Crystal record: LaCoAl5 (P4/mmm)

This crystal was modelled from ScCoAl5 (P4/mmm) by replacing Sc by La.

r2SCAN: meta-GGA DFT (our DFT code), gave the structure
PBEsol: plane-wave DFT (our DFT code), relaxed for itself
MACE-MPA-0: machine-learned potential, relaxed for itself

Computing times, on virtual CPUs of a shared Intel Xeon server
Method | k-points | One run
r2SCAN (our DFT code) | 10×10×6 | 56 s on 1 CPU
PBEsol (our DFT code) | 10×10×6 | 57 s on 1 CPU
r2SCAN+rVV10 (VASP) | 10×10×6 | not given
r2SCAN-L (VASP) | 10×10×6 | not given
HSE06 (our DFT code) | 8×8×5 | 72 s on 4 CPUs
HSE12s+SOC (our DFT code) | 8×8×5 | 5.5 min on 12 CPUs
MACE-MPA-0 | n/a | under 1 s on 1 CPU
PBEsol+DMFT (w2dynamics) | 10×10×6 | not given
One run is the wall time to compute the 7-atom cell from scratch, at fixed geometry with those k-points, plus any analysis of its bands, orbitals and charges, which differs between methods. DMFT's k-points and times are for primitive cells, which can have fewer atoms, and one run covers its bands and all the iterations of its loop.

The properties listed below are for a state with no moment on Co. The resistivity is only the part that phonons cause in a perfect, ordered crystal, by the Boltzmann equation with harmonic phonons and no thermal expansion. In tests, half of 74 compounds measured 1.1 to 2 times r2SCAN's value, or 1.2 to 2.1 times PBEsol's, in part from their defects. A quarter measured more, carbides often several times as much, and a few about a third less than was computed. The mean over directions is the inverse of the mean conductivity, and is near a polycrystal's value.

{"space_group": "P4/mmm (No. 123)", "abc_angstrom": [4.278, 4.278, 7.057], "angles": [90, 90, 90], "sites": [["Al", "1c", 0.5, 0.5, 0], ["Al", "4i", 0, 0.5, 0.3185], ["La", "1a", 0, 0, 0], ["Co", "1b", 0, 0, 0.5]]}

Formation energy (eV/atom): r2SCAN gives −0.353, PBEsol gives −0.385, MACE-MPA-0 gives −0.392
Volume per atom (Å³): r2SCAN gives 18.45, PBEsol gives 18.16, MACE-MPA-0 gives 18.38
Resistivity from phonons at 300 K (mean over directions), in μΩ cm: r2SCAN gives 13.63, PBEsol gives 12.40
Bulk modulus (GPa): PBEsol gives 90, MACE-MPA-0 gives 89

It has no band gap in r2SCAN, and the states at the Fermi level are mainly Al p and Co d. It has none in HSE06 or HSE12s+SOC either. Dynamical mean-field theory (PBEsol+DMFT in w2dynamics; U = 7.3 eV and J = 0.88 eV on Co d; no 4f states) describes the paramagnet at 600 K. Such results depend on U and J. The paramagnet is a Fermi liquid. It has a mass enhancement of 1.1 and no large unscreened d moment.

At 0 K, r2SCAN finds no imaginary vibration in a supercell of 126 atoms, though MACE-MPA-0 finds it unstable, with imaginary vibration in a supercell of 28 atoms (down to 47i cm⁻¹).